Relaxed structures: SrO

Films of SrO with (10-11) faces were cut to different thicknesses. Each has the bulk's composition, and bare surfaces. The in-plane lattice was held at the bulk's, and all atoms relaxed.

SrO (P63/mmc), relaxed in HSE06:
{"group": "P6_3/mmc", "cell": {"a": 4.263, "c": 5.138}, "sites": [["O", "2d", "1/3", "2/3", 0.75], ["Sr", "2c", "1/3", "2/3", 0.25]]}

The (10-11) surface of SrO (P63/mmc), 6.0 Å film, relaxed in HSE06:
8
Lattice="4.2628 0 0 -2.1314 6.3268 0 0 0 18.4762" pbc="T T F"
O 2.131 1.746 6.889
Sr 0 2.463 7.371
Sr 0 6.231 8.228
O 0 0.372 9.195
O 0 3.935 9.282
Sr 2.131 4.403 10.249
Sr 0 1.844 11.106
O 2.131 2.56 11.587

The (10-11) surface of SrO (P63/mmc), 6.0 Å film, relaxed in PBEsol:
8
Lattice="4.2355 0 0 -2.1178 6.2896 0 0 0 18.4762" pbc="T T F"
O 2.118 1.741 6.912
Sr 0 2.436 7.449
Sr 0 6.131 8.143
O 0 0.373 9.105
O 0 3.908 9.371
Sr 2.118 4.44 10.333
Sr 0 1.845 11.027
O 2.118 2.54 11.564

The (10-11) surface of SrO (P63/mmc), 6.0 Å film, relaxed in r2SCAN:
8
Lattice="4.2702 0 0 -2.1351 6.3357 0 0 0 18.4762" pbc="T T F"
O 2.135 1.76 6.895
Sr 0 2.453 7.429
Sr 0 6.183 8.146
O 0 0.369 9.117
O 0 3.943 9.359
Sr 2.135 4.465 10.33
Sr 0 1.859 11.048
O 2.135 2.553 11.581

The (10-11) surface of SrO (P63/mmc), 9.0 Å film, relaxed in HSE06:
12
Lattice="4.2628 0 0 -2.1314 6.3268 0 0 0 21.4633" pbc="T T F"
O 2.131 1.767 6.928
Sr 0 2.448 7.48
Sr 0 6.13 8.083
O 0 0.384 9.042
O 0 3.949 9.443
Sr 2.131 4.602 10.462
Sr 0 1.857 11.001
O 2.131 2.511 12.02
O 2.131 6.076 12.422
Sr 2.131 0.329 13.38
Sr 2.131 4.012 13.983
O 0 4.693 14.536

The (10-11) surface of SrO (P63/mmc), 9.0 Å film, relaxed in PBEsol:
12
Lattice="4.2355 0 0 -2.1178 6.2896 0 0 0 21.4633" pbc="T T F"
O 2.118 1.753 6.949
Sr 0 2.44 7.51
Sr 0 6.08 8.08
O 0 0.383 9.04
O 0 3.922 9.461
Sr 2.118 4.578 10.467
Sr 0 1.844 10.996
O 2.118 2.499 12.003
O 2.118 6.039 12.423
Sr 2.118 0.342 13.383
Sr 2.118 3.982 13.954
O 0 4.668 14.514

The (10-11) surface of SrO (P63/mmc), 9.0 Å film, relaxed in r2SCAN:
12
Lattice="4.2702 0 0 -2.1351 6.3357 0 0 0 21.4633" pbc="T T F"
O 2.135 1.769 6.921
Sr 0 2.454 7.482
Sr 0 6.125 8.065
O 0 0.381 9.031
O 0 3.953 9.448
Sr 2.135 4.61 10.467
Sr 0 1.858 10.996
O 2.135 2.516 12.015
O 2.135 6.087 12.432
Sr 2.135 0.344 13.398
Sr 2.135 4.015 13.982
O 0 4.699 14.543

The (10-11) surface of SrO (P63/mmc), 11.9 Å film, relaxed in HSE06:
16
Lattice="4.2628 0 0 -2.1314 6.3268 0 0 0 24.4503" pbc="T T F"
O 2.131 1.765 6.923
Sr 0 2.448 7.477
Sr 0 6.125 8.073
O 0 0.383 9.032
O 0 3.949 9.442
Sr 2.131 4.611 10.465
Sr 0 1.84 10.987
O 2.131 2.544 11.983
O 2.131 6.068 12.467
Sr 2.131 0.446 13.463
Sr 2.131 4.002 13.985
O 0 4.664 15.008
O 2.131 1.903 15.419
Sr 0 2.487 16.377
Sr 0 6.165 16.973
O 0 0.521 17.528

The (10-11) surface of SrO (P63/mmc), 11.9 Å film, relaxed in PBEsol:
16
Lattice="4.2355 0 0 -2.1178 6.2896 0 0 0 24.4503" pbc="T T F"
O 2.118 1.753 6.954
Sr 0 2.441 7.516
Sr 0 6.077 8.078
O 0 0.383 9.038
O 0 3.922 9.47
Sr 2.118 4.587 10.478
Sr 0 1.829 10.993
O 2.118 2.528 11.987
O 2.118 6.034 12.464
Sr 2.118 0.444 13.457
Sr 2.118 3.975 13.972
O 0 4.64 14.98
O 2.118 1.889 15.412
Sr 0 2.485 16.372
Sr 0 6.121 16.934
O 0 0.519 17.497

The (10-11) surface of SrO (P63/mmc), 11.9 Å film, relaxed in r2SCAN:
16
Lattice="4.2702 0 0 -2.1351 6.3357 0 0 0 24.4503" pbc="T T F"
O 2.135 1.768 6.914
Sr 0 2.454 7.477
Sr 0 6.12 8.053
O 0 0.38 9.018
O 0 3.951 9.445
Sr 2.135 4.618 10.465
Sr 0 1.841 10.983
O 2.135 2.546 11.983
O 2.135 6.078 12.467
Sr 2.135 0.448 13.467
Sr 2.135 4.007 13.985
O 0 4.674 15.005
O 2.135 1.909 15.432
Sr 0 2.505 16.398
Sr 0 6.171 16.973
O 0 0.521 17.537

The (10-11) surface of SrO (P63/mmc), 14.9 Å film, relaxed in HSE06:
20
Lattice="4.2628 0 0 -2.1314 6.3268 0 0 0 27.4374" pbc="T T F"
O 2.131 1.765 6.917
Sr 0 2.447 7.472
Sr 0 6.124 8.067
O 0 0.382 9.025
O 0 3.948 9.437
Sr 2.131 4.612 10.461
Sr 0 1.837 10.981
O 2.131 2.545 11.975
O 2.131 6.068 12.466
Sr 2.131 0.453 13.467
Sr 2.131 3.986 13.971
O 0 4.698 14.971
O 2.131 1.894 15.462
Sr 0 2.602 16.456
Sr 0 6.154 16.977
O 0 0.491 18
O 0 4.057 18.412
Sr 2.131 4.642 19.371
Sr 0 1.992 19.965
O 2.131 2.674 20.52

The (10-11) surface of SrO (P63/mmc), 14.9 Å film, relaxed in PBEsol:
20
Lattice="4.2355 0 0 -2.1178 6.2896 0 0 0 27.4374" pbc="T T F"
O 2.118 1.751 6.958
Sr 0 2.439 7.521
Sr 0 6.074 8.081
O 0 0.381 9.041
O 0 3.921 9.474
Sr 2.118 4.588 10.483
Sr 0 1.826 10.996
O 2.118 2.529 11.987
O 2.118 6.033 12.473
Sr 2.118 0.452 13.468
Sr 2.118 3.961 13.969
O 0 4.669 14.965
O 2.118 1.884 15.451
Sr 0 2.587 16.441
Sr 0 6.115 16.955
O 0 0.492 17.963
O 0 4.032 18.396
Sr 2.118 4.629 19.356
Sr 0 1.974 19.917
O 2.118 2.662 20.479

The (10-11) surface of SrO (P63/mmc), 14.9 Å film, relaxed in r2SCAN:
20
Lattice="4.2702 0 0 -2.1351 6.3357 0 0 0 27.4374" pbc="T T F"
O 2.135 1.765 6.906
Sr 0 2.451 7.469
Sr 0 6.117 8.044
O 0 0.377 9.01
O 0 3.949 9.438
Sr 2.135 4.618 10.459
Sr 0 1.837 10.974
O 2.135 2.546 11.973
O 2.135 6.076 12.464
Sr 2.135 0.455 13.466
Sr 2.135 3.991 13.971
O 0 4.705 14.974
O 2.135 1.899 15.465
Sr 0 2.608 16.463
Sr 0 6.163 16.979
O 0 0.497 17.999
O 0 4.068 18.428
Sr 2.135 4.664 19.393
Sr 0 1.995 19.968
O 2.135 2.681 20.531
